Relaxed structures: Pb2SnTiO6

Biaxial strain was applied to Pb2SnTiO6 in the (001) plane. Positive strain is tensile. Indices refer to the conventional cell of the ordered crystal (Amm2). On the tetragonal axes of the simpler crystal in which Ti and Sn aren't told apart, (001) is of the type {001}. The atoms and the rest of the lattice relaxed, so that the only stress is the imposed one.

Pb2SnTiO6 (Amm2), -1% biaxial strain in the (001) plane, relaxed in PBEsol (VASP):
{"group": "Amm2", "cell": {"a": 3.955, "b": 7.886, "c": 8.389}, "sites": [["O", "2a", 0, 0, 0.0154], ["O", "2a", 0, 0, 0.4943], ["O", "2b", 0.5, 0, 0.242], ["O", "2b", 0.5, 0, 0.7377], ["O", "4e", 0.5, 0.2405, 0.5017], ["Pb", "4d", 0, 0.2282, 0.6926], ["Sn", "2b", 0.5, 0, 0.9773], ["Ti", "2b", 0.5, 0, 0.4544]]}

Pb2SnTiO6 (Amm2), -0.5% biaxial strain in the (001) plane, relaxed in PBEsol (VASP):
{"group": "Amm2", "cell": {"a": 3.975, "b": 7.926, "c": 8.306}, "sites": [["O", "2a", 0, 0, 0.0128], ["O", "2a", 0, 0, 0.4944], ["O", "2b", 0.5, 0, 0.2421], ["O", "2b", 0.5, 0, 0.7359], ["O", "4e", 0.5, 0.2408, 0.501], ["Pb", "4d", 0, 0.2285, 0.6935], ["Sn", "2b", 0.5, 0, 0.9783], ["Ti", "2b", 0.5, 0, 0.4572]]}

Pb2SnTiO6 (Amm2), +0.5% biaxial strain in the (001) plane, relaxed in PBEsol (VASP):
{"group": "Amm2", "cell": {"a": 4.015, "b": 8.006, "c": 8.174}, "sites": [["O", "2a", 0, 0, 0.0081], ["O", "2a", 0, 0, 0.495], ["O", "2b", 0.5, 0, 0.2425], ["O", "2b", 0.5, 0, 0.7334], ["O", "4e", 0.5, 0.2413, 0.5001], ["Pb", "4d", 0, 0.2289, 0.6944], ["Sn", "2b", 0.5, 0, 0.98], ["Ti", "2b", 0.5, 0, 0.462]]}

Pb2SnTiO6 (Amm2), +1% biaxial strain in the (001) plane, relaxed in PBEsol (VASP):
{"group": "Amm2", "cell": {"a": 4.035, "b": 8.045, "c": 8.122}, "sites": [["O", "2a", 0, 0, 0.0064], ["O", "2a", 0, 0, 0.4953], ["O", "2b", 0.5, 0, 0.2427], ["O", "2b", 0.5, 0, 0.7326], ["O", "4e", 0.5, 0.2415, 0.4998], ["Pb", "4d", 0, 0.2292, 0.6944], ["Sn", "2b", 0.5, 0, 0.9805], ["Ti", "2b", 0.5, 0, 0.464]]}

Pb2SnTiO6 (Amm2), +1% biaxial strain in the (001) plane, other dimensions held, relaxed in PBEsol (VASP):
{"group": "Amm2", "cell": {"a": 4.035, "b": 8.045, "c": 8.235}, "sites": [["O", "2a", 0, 0, 0.0097], ["O", "2a", 0, 0, 0.4953], ["O", "2b", 0.5, 0, 0.2431], ["O", "2b", 0.5, 0, 0.7353], ["O", "4e", 0.5, 0.2408, 0.5009], ["Pb", "4d", 0, 0.2273, 0.692], ["Sn", "2b", 0.5, 0, 0.9803], ["Ti", "2b", 0.5, 0, 0.4604]]}
